Relaxed structures: Se

One point defect at a time was put into pure Se: Cu interstitial; H interstitial. The perfect cell has 27 atoms. Its lattice was held, and the atoms relaxed.

A neutral Cu interstitial in Se (P3121), 27-atom cell, relaxed in PBEsol:
28
Lattice="0 6.9927 5.1229 -6.0559 3.4964 -5.1229 -6.0559 -3.4964 5.1229" pbc="T T T"
Se -4.979 3.422 -3.434
Se -6.515 4.302 -1.73
Se -6.542 2.559 0.003
Se -4.68 6.402 0.026
Se -2.502 2.427 0.122
Se -6.883 -0.105 1.546
Se -3.027 -0.026 1.702
Se -5.023 3.489 1.685
Se -9.295 3.597 1.739
Se -7.136 7.07 1.716
Se -3.007 7.069 1.689
Se -1.034 3.463 1.756
Cu -10.211 1.739 3.065
Se -4.586 0.896 3.37
Se -6.551 4.335 3.382
Se -2.592 4.362 3.408
Se -10.838 4.714 3.43
Se -8.625 7.924 3.426
Se -4.508 7.926 3.415
Se -8.21 0.681 3.53
Se -0.634 6.09 5.008
Se -4.652 -0.804 5.101
Se -6.576 2.592 5.077
Se -2.574 2.647 5.13
Se -8.569 6.134 5.092
Se -4.527 6.098 5.076
Se -5.054 3.549 6.829
Se -6.615 4.381 8.503
